Tetragonal Ni2CuSn from first principles

Ni2CuSn was derived from Ni2CuAl (I-4m2) by replacing Al by Sn.

Method
r2SCAN: meta-GGA DFT (our DFT code), gave the structure
PBEsol: plane-wave DFT (our DFT code), relaxed for itself

Computing times, on virtual CPUs of a shared AMD EPYC server
Method | k-points | One run
r2SCAN (our DFT code) | 14×14×14 | 85 s on 1 CPU
PBEsol (our DFT code) | 14×14×14 | 57 s on 1 CPU
r2SCAN+rVV10 (our DFT code) | 14×14×14 | 76 s on 1 CPU
HSE06 (our DFT code) | 11×11×11 | 53 s on 8 CPUs
One run is the wall time to compute the 4-atom cell from scratch, at fixed geometry with those k-points, plus any analysis of its bands, orbitals and charges, which differs between methods.

The properties listed below are for a state with no moment on Ni. The plasma energy is the unscreened one, from the bands' slopes on the Fermi surface, which was sampled on a fine grid of its own, and not on the k-mesh. It is not the plasmon's energy, which is shifted by transitions between bands. Among metals that have been measured, Drude fits to optical data mostly come within 10% of such values for simple and noble metals. They are up to about 40% lower for transition metals and their compounds, and lower still for strongly correlated ones. The mean over directions is a root mean square. The resistivity is only the part that phonons cause in a perfect, ordered crystal, by the Boltzmann equation with harmonic phonons and no thermal expansion. In tests, half of 74 compounds measured 1.1 to 2 times r2SCAN's value, or 1.2 to 2.1 times PBEsol's, in part from their defects. A quarter measured more, carbides often several times as much, and a few about a third less than was computed. The mean over directions is the inverse of the mean conductivity, and is near a polycrystal's value.

Structure
data_Ni2CuSn
_symmetry_space_group_name_H-M 'I-4m2'
_symmetry_Int_Tables_number 119
_cell_length_a 3.723
_cell_length_b 3.723
_cell_length_c 7.482
_cell_angle_alpha 90
_cell_angle_beta 90
_cell_angle_gamma 90
loop_
_atom_site_label
_atom_site_fract_x
_atom_site_fract_y
_atom_site_fract_z
Sn1 0 0.5 0.25
Ni1 0 0 0
Ni2 0.5 0 0.25
Cu1 0 0 0.5

Stability
At 0 K, r2SCAN finds no imaginary vibration in a supercell of 500 atoms.

Properties
Property | Method and value
Formation energy (eV/atom) | r2SCAN gives −0.039, PBEsol gives −0.118
Volume per atom (Å³) | r2SCAN gives 12.97, PBEsol gives 12.82
Resistivity from phonons at 300 K (mean over directions), in μΩ cm | r2SCAN gives 8.70, PBEsol gives 8.87
Drude plasma energy (mean over directions), in eV | r2SCAN gives 6.26, PBEsol gives 6.13

It has no band gap in r2SCAN, and the states at the Fermi level are mainly Ni d. It has none in HSE06 either. Local-orbital BLYP in the program SIESTA disagrees on the volume per atom, giving 14.40 Å³.